Relaxed structures: Ba2LaRuO6

In Ba2LaRuO6, one O atom in 18 (site 3 of 3) was replaced by As or Br. All runs used one cell of 30 atoms, in which the atoms and the lattice relaxed.

Ba2LaRuO6 (P-1), spin-polarized, not the ground state, relaxed in r2SCAN+rVV10:
{"group": "P-1", "cell": {"a": 6.002, "b": 6.004, "c": 6.038, "alpha": 60.67, "beta": 60.35, "gamma": 60.16}, "sites": [["Ba", "2i", 0.2486, 0.249, 0.2554], ["La", "1a", 0, 0, 0], ["O", "2i", 0.2384, 0.7501, 0.3073], ["O", "2i", 0.2747, 0.672, 0.7805], ["O", "2i", 0.3032, 0.2423, 0.6992], ["Ru", "1h", 0.5, 0.5, 0.5]]}

As substituting for O (site 3 of 3) in Ba2LaRuO6 (P-1), 1 in 18, spin-polarized, not the ground state, relaxed in r2SCAN:
30
Lattice="-3.1457 1.692 4.9215 6.2708 -3.6863 5.0331 9.2502 5.1477 -0.0693" pbc="T T T"
Ba 2.792 1.53 1.096
O 7.79 3.865 1.265
O 6.94 1.341 2.036
Ru 3.119 -1.79 2.481
Ru 6.451 3.077 2.56
O 5.508 5.046 2.822
O 10.88 2.581 3.515
O 3.06 -0.141 3.597
Ba 0.214 0.124 3.626
O 1.44 2.753 3.573
O 4.462 -2.585 3.768
Ba 6.034 -0.362 3.865
O 5.177 2.332 3.924
O 7.686 3.481 4.013
La 8.975 1.701 4.702
La 5.995 6.661 4.729
La 3.186 1.771 4.967
Ba 3.002 -1.707 6.051
O -1.381 0.677 6.19
O 7.454 0.661 6.212
Ba 6.307 3.346 6.197
O 6.353 -1.949 6.319
O 4.717 0.325 6.291
O 1.426 0.711 6.294
O 9.343 3.367 6.339
As 10.972 0.451 6.456
Ru 6.176 -0.273 7.419
Ba 8.952 1.712 8.442
O 4.843 -1.196 8.591
O 6.124 1.336 8.562

As substituting for O (site 3 of 3) in Ba2LaRuO6 (P-1), 1 in 18, spin-polarized, not the ground state, relaxed in PBEsol:
30
Lattice="-3.1324 1.6599 4.8728 6.1975 -3.6548 4.9665 9.1667 5.0887 -0.1101" pbc="T T T"
Ba 2.744 1.511 1.09
O 7.68 3.766 1.185
O 6.979 1.297 2.132
Ru 3.08 -1.771 2.46
Ru 6.37 3.045 2.497
O 10.755 2.543 3.449
O 1.449 2.689 3.512
O 3.034 -0.132 3.586
Ba 0.238 0.132 3.574
O 4.412 -2.595 3.717
Ba 5.918 -0.38 3.845
O 5.107 2.329 3.845
O 7.571 3.529 3.928
La 8.829 1.675 4.563
La 5.945 6.54 4.618
La 3.146 1.764 4.965
Ba 2.931 -1.698 5.959
O 7.378 0.637 6.101
O -1.418 0.673 6.145
Ba 6.265 3.298 6.106
O 6.265 -1.964 6.215
O 4.647 0.315 6.203
O 1.394 0.714 6.223
O 9.218 3.307 6.202
As 10.828 0.406 6.275
Ru 6.113 -0.303 7.326
O 11.635 1.334 7.678
Ba 8.856 1.669 8.279
O 4.777 -1.216 8.489
O 6.097 1.287 8.471

As substituting for O (site 3 of 3) in Ba2LaRuO6 (P-1), 1 in 18, spin-polarized, not the ground state, relaxed in r2SCAN+rVV10:
30
Lattice="-3.1388 1.6551 4.9037 6.2194 -3.6554 5.0077 9.2195 5.1285 -0.1078" pbc="T T T"
Ba 2.768 1.527 1.108
O 7.747 3.823 1.219
O 6.975 1.334 2.125
Ru 3.098 -1.776 2.477
Ru 6.406 3.078 2.524
O 10.816 2.582 3.468
O 1.449 2.703 3.529
O 3.053 -0.136 3.603
Ba 0.238 0.115 3.6
O 4.429 -2.596 3.746
Ba 5.982 -0.383 3.857
O 5.124 2.355 3.883
O 7.603 3.558 3.976
La 8.88 1.71 4.606
La 5.993 6.554 4.655
La 3.166 1.778 4.982
Ba 2.98 -1.715 6.014
O 7.408 0.643 6.151
O -1.398 0.667 6.188
Ba 6.286 3.298 6.163
O 6.283 -1.954 6.268
O 4.678 0.334 6.253
As 10.89 0.436 6.328
O 1.408 0.703 6.273
O 9.285 3.338 6.259
Ru 6.131 -0.287 7.373
O 11.678 1.363 7.73
Ba 8.917 1.679 8.355
O 4.792 -1.202 8.539
O 6.105 1.305 8.521

As substituting for O (site 3 of 3) in Ba2LaRuO6 (P-1), 1 in 18, spin-polarized, not the ground state, relaxed in HSE06:
30
Lattice="-3.133 1.7054 4.9104 6.2899 -3.6825 5.0386 9.2366 5.1234 -0.0314" pbc="T T T"
Ba 2.804 1.532 1.076
O 7.838 3.892 1.324
O 6.855 1.343 1.925
Ru 3.128 -1.784 2.472
Ru 6.485 3.053 2.599
O 5.539 5.022 2.908
O 10.896 2.565 3.528
O 3.045 -0.156 3.572
Ba 0.186 0.11 3.602
O 1.416 2.773 3.592
O 4.469 -2.545 3.78
Ba 6.046 -0.316 3.842
O 5.182 2.285 3.947
O 7.733 3.378 4.065
La 9.028 1.675 4.78
La 3.19 1.773 4.916
Ba 3.011 -1.7 6.043
O -1.327 0.679 6.167
Ba 6.274 3.342 6.2
O 6.403 -1.918 6.34
O 4.742 0.297 6.308
O 1.434 0.692 6.309
O 7.447 0.67 6.254
O 9.368 3.369 6.405
As 11.008 0.471 6.546
Ru 6.183 -0.267 7.423
Ba 8.938 1.718 8.48
O 4.895 -1.186 8.588
O 6.106 1.341 8.555
La 12.255 2.999 9.799

Br substituting for O (site 3 of 3) in Ba2LaRuO6 (P-1), 1 in 18, spin-polarized, not the ground state, relaxed in r2SCAN:
30
Lattice="-2.9352 1.7897 5.0445 6.1075 -3.6208 5.2292 8.9143 5.2451 0.1742" pbc="T T T"
La 8.723 5.136 0.306
Ba 2.87 1.682 1.262
O 6.235 1.702 1.748
O 7.808 3.943 2.368
Ru 3.023 -1.742 2.567
Ru 6.074 3.32 2.955
O 4.208 2.891 3.288
O 10.454 2.756 3.718
O 3.052 -0.159 3.757
Ba 5.968 -0.246 3.879
Ba 0.135 0.204 3.943
O 1.256 2.771 3.889
O 5.852 4.976 4.171
O 6.679 2.252 4.434
La 8.795 1.819 5.018
La 3.163 1.914 5.132
Br 11.349 0.953 6.222
O -1.156 0.948 6.364
O 4.796 0.703 6.522
O 1.57 0.821 6.537
Ba 3.112 -1.324 6.556
Ba 6.061 3.513 6.619
O 8.994 3.652 6.566
O 7.623 0.531 6.691
O 6.047 -1.777 6.755
Ru 6.087 -0.09 7.799
Ba 9.085 1.633 8.542
O 6.083 1.615 8.812
O 4.588 -0.795 8.909
O 10.351 4.373 8.938

Br substituting for O (site 3 of 3) in Ba2LaRuO6 (P-1), 1 in 18, spin-polarized, not the ground state, relaxed in PBEsol:
30
Lattice="-2.9001 1.774 5.0037 6.0308 -3.5764 5.1803 8.8158 5.2066 0.1749" pbc="T T T"
La 8.622 5.103 0.311
Ba 2.816 1.666 1.227
O 6.175 1.723 1.75
O 7.743 3.898 2.4
Ru 2.996 -1.72 2.535
Ru 5.996 3.285 2.948
O 4.121 2.888 3.198
O 3.024 -0.129 3.731
O 10.35 2.73 3.703
Ba 5.903 -0.27 3.829
Ba 0.166 0.219 3.92
O 1.261 2.747 3.865
O 5.757 4.891 4.128
O 6.524 2.217 4.421
La 8.694 1.814 4.976
La 3.152 1.899 5.069
Br 11.26 0.988 6.163
O -1.164 0.938 6.299
Ba 3.08 -1.283 6.503
O 4.719 0.73 6.48
O 1.562 0.846 6.463
O 8.891 3.629 6.493
O 7.53 0.555 6.616
Ba 6.014 3.496 6.591
O 5.965 -1.76 6.677
Ru 6.014 -0.078 7.734
Ba 8.959 1.648 8.455
O 4.522 -0.797 8.849
O 6.011 1.627 8.756
O 10.262 4.343 8.858

Br substituting for O (site 3 of 3) in Ba2LaRuO6 (P-1), 1 in 18, spin-polarized, not the ground state, relaxed in r2SCAN+rVV10:
30
Lattice="-2.9172 1.7912 5.0223 6.0662 -3.5986 5.1949 8.8612 5.2347 0.1797" pbc="T T T"
La 8.658 5.117 0.321
Ba 2.855 1.689 1.232
O 6.2 1.714 1.734
O 7.777 3.922 2.404
Ru 3.01 -1.725 2.548
Ru 6.026 3.313 2.947
O 4.154 2.902 3.228
O 3.044 -0.152 3.748
O 10.405 2.752 3.711
Ba 5.94 -0.264 3.859
Ba 0.147 0.223 3.935
O 1.264 2.765 3.866
O 5.794 4.953 4.167
O 6.574 2.228 4.433
La 8.724 1.84 4.981
La 3.174 1.925 5.098
Br 11.292 0.979 6.179
O -1.158 0.96 6.339
Ba 3.091 -1.304 6.502
O 4.756 0.727 6.507
O 1.563 0.846 6.494
O 8.942 3.667 6.52
O 7.569 0.558 6.646
Ba 6.03 3.511 6.604
O 6.001 -1.751 6.7
Ru 6.05 -0.076 7.76
Ba 9.03 1.658 8.493
O 6.043 1.622 8.79
O 4.561 -0.798 8.872
O 10.3 4.374 8.893

Br substituting for O (site 3 of 3) in Ba2LaRuO6 (P-1), 1 in 18, spin-polarized, not the ground state, relaxed in HSE06:
30
Lattice="-2.9313 1.7801 5.033 6.1073 -3.6155 5.2268 8.9022 5.217 0.1737" pbc="T T T"
La 8.72 5.116 0.297
Ba 2.862 1.665 1.291
O 6.238 1.67 1.745
O 7.782 3.947 2.317
Ru 3.015 -1.745 2.569
Ru 6.075 3.312 2.936
O 4.23 2.856 3.316
O 3.043 -0.172 3.73
O 10.428 2.745 3.7
Ba 5.949 -0.215 3.861
Ba 0.119 0.183 3.928
O 1.233 2.76 3.889
O 5.854 4.981 4.146
O 6.731 2.268 4.415
La 8.792 1.786 5.024
La 3.136 1.896 5.135
Br 11.322 0.917 6.214
O -1.134 0.929 6.345
O 4.809 0.663 6.496
O 1.572 0.787 6.539
Ba 3.113 -1.339 6.581
Ba 6.044 3.502 6.59
O 8.991 3.614 6.582
O 7.626 0.495 6.702
O 6.055 -1.783 6.787
Ru 6.083 -0.101 7.79
Ba 9.092 1.6 8.537
O 6.084 1.596 8.771
O 4.582 -0.771 8.887
O 10.322 4.349 8.933
